Relaxed structures: Sr2Pd

Films of Sr2Pd with (001) faces were cut to different thicknesses. Each has the bulk's composition, and bare surfaces. The in-plane lattice was held at the bulk's, and all atoms relaxed.

Sr2Pd (Pnma), relaxed in r2SCAN:
{"group": "Pnma", "cell": {"a": 8.366, "b": 4.794, "c": 9.799}, "sites": [["Pd", "4c", 0.2394, 0.75, 0.6184], ["Sr", "4c", 0.0193, 0.25, 0.8328], ["Sr", "4c", 0.1488, 0.25, 0.4311]]}

Sr2Pd (Pnma), relaxed in PBEsol:
{"group": "Pnma", "cell": {"a": 8.237, "b": 4.703, "c": 9.662}, "sites": [["Pd", "4c", 0.2386, 0.75, 0.6216], ["Sr", "4c", 0.0208, 0.25, 0.8319], ["Sr", "4c", 0.1487, 0.25, 0.4322]]}

The (001) surface of Sr2Pd (Pnma), 4.8 Å film, relaxed in r2SCAN:
6
Lattice="8.3643 0 0 0 4.7952 0 0 0 16.2413" pbc="T T F"
Sr 7.668 1.199 6.705
Sr 3.486 3.596 6.705
Pd 2.091 1.199 8.121
Pd 6.273 3.596 8.121
Sr 4.879 1.199 9.536
Sr 0.697 3.596 9.536

The (001) surface of Sr2Pd (Pnma), 4.8 Å film, relaxed in PBEsol:
6
Lattice="8.2369 0 0 0 4.7022 0 0 0 16.2413" pbc="T T F"
Sr 7.552 1.176 6.716
Sr 3.433 3.527 6.716
Pd 2.059 1.176 8.121
Pd 6.178 3.527 8.121
Sr 4.803 1.176 9.525
Sr 0.685 3.527 9.526

The (001) surface of Sr2Pd (Pnma), 9.6 Å film, relaxed in r2SCAN:
12
Lattice="8.3643 0 0 0 4.7952 0 0 0 21.0645" pbc="T T F"
Sr 7.668 1.199 5.96
Sr 3.486 3.596 5.96
Pd 2.076 1.199 7.378
Pd 6.258 3.596 7.378
Sr 4.894 1.199 8.817
Sr 0.711 3.596 8.817
Sr 0.711 1.199 12.248
Sr 4.894 3.596 12.248
Pd 6.258 1.199 13.687
Pd 2.076 3.596 13.687
Sr 3.486 1.199 15.105
Sr 7.668 3.596 15.105

The (001) surface of Sr2Pd (Pnma), 9.6 Å film, relaxed in PBEsol:
12
Lattice="8.2369 0 0 0 4.7022 0 0 0 21.0645" pbc="T T F"
Sr 7.553 1.176 6.01
Sr 3.435 3.527 6.01
Pd 2.047 1.176 7.414
Pd 6.166 3.527 7.414
Sr 4.814 1.176 8.84
Sr 0.696 3.527 8.84
Sr 0.696 1.176 12.225
Sr 4.814 3.527 12.225
Pd 6.166 1.176 13.65
Pd 2.047 3.527 13.65
Sr 3.435 1.176 15.054
Sr 7.553 3.527 15.054

The (001) surface of Sr2Pd (Pnma), 14.5 Å film, relaxed in r2SCAN:
18
Lattice="8.3643 0 0 0 4.7952 0 0 0 25.8876" pbc="T T F"
Sr 8.194 1.199 5.784
Sr 4.107 3.596 6.791
Pd 7.041 3.596 7.268
Sr 1.091 3.596 8.948
Pd 3.098 1.199 9.124
Sr 6.248 1.199 9.126
Sr 4.252 3.596 11.264
Sr 1.152 1.199 12.054
Pd 6.216 1.199 12.264
Pd 2.148 3.596 13.624
Sr 7.212 3.596 13.833
Sr 4.112 1.199 14.623
Sr 2.117 3.596 16.762
Pd 5.266 3.596 16.764
Sr 7.273 1.199 16.939
Pd 1.323 1.199 18.619
Sr 4.257 1.199 19.097
Sr 0.17 3.596 20.104

The (001) surface of Sr2Pd (Pnma), 14.5 Å film, relaxed in PBEsol:
18
Lattice="8.2369 0 0 0 4.7022 0 0 0 25.8876" pbc="T T F"
Sr 0.364 1.176 6.208
Sr 4.01 3.527 6.926
Pd 7.024 3.527 7.352
Pd 2.937 1.176 8.861
Sr 6.125 1.176 9.129
Sr 1.006 3.527 9.219
Sr 4.189 3.527 11.283
Sr 1.136 1.176 12.118
Pd 6.123 1.176 12.249
Pd 2.114 3.527 13.639
Sr 7.101 3.527 13.77
Sr 4.048 1.176 14.605
Sr 7.231 1.176 16.669
Sr 2.112 3.527 16.758
Pd 5.3 3.527 17.027
Pd 1.213 1.176 18.536
Sr 4.227 1.176 18.962
Sr 7.873 3.527 19.679

The (001) surface of Sr2Pd (Pnma), 19.3 Å film, relaxed in r2SCAN:
24
Lattice="8.3643 0 0 0 4.7952 0 0 0 30.7108" pbc="T T F"
Sr 7.736 1.199 5.707
Sr 3.701 3.596 6.776
Pd 6.63 3.596 7.222
Sr 0.676 3.596 8.916
Sr 5.858 1.199 9.09
Pd 2.699 1.199 9.207
Sr 3.813 3.596 11.231
Sr 0.895 1.199 12.074
Pd 5.796 1.199 12.144
Sr 6.816 3.596 13.582
Pd 1.642 3.596 14.01
Sr 3.924 1.199 14.585
Sr 8.106 1.199 16.126
Pd 5.824 3.596 16.7
Sr 2.634 3.596 17.129
Pd 1.614 1.199 18.567
Sr 5.077 1.199 18.637
Sr 7.995 3.596 19.479
Pd 6.881 1.199 21.504
Sr 1.676 1.199 21.621
Sr 4.858 3.596 21.794
Pd 2.448 3.596 23.489
Sr 7.883 3.596 23.935
Sr 3.554 1.199 25.004

The (001) surface of Sr2Pd (Pnma), 19.3 Å film, relaxed in PBEsol:
24
Lattice="8.2369 0 0 0 4.7022 0 0 0 30.7108" pbc="T T F"
Sr 7.792 1.176 5.973
Sr 3.485 3.527 7.002
Pd 6.478 3.527 7.318
Sr 5.679 1.176 9.127
Pd 2.559 1.176 9.23
Sr 0.505 3.527 9.185
Sr 3.774 3.527 11.296
Pd 5.797 1.176 12.136
Sr 0.944 1.176 12.16
Sr 6.77 3.527 13.607
Pd 1.677 3.527 14.051
Sr 3.962 1.176 14.602
Sr 8.08 1.176 16.108
Pd 5.795 3.527 16.66
Sr 2.651 3.527 17.104
Pd 1.679 1.176 18.575
Sr 5.063 1.176 18.55
Sr 7.893 3.527 19.415
Pd 6.678 1.176 21.481
Sr 4.623 3.527 21.526
Sr 1.56 1.176 21.584
Pd 2.36 3.527 23.393
Sr 7.603 3.527 23.709
Sr 3.673 1.176 24.737
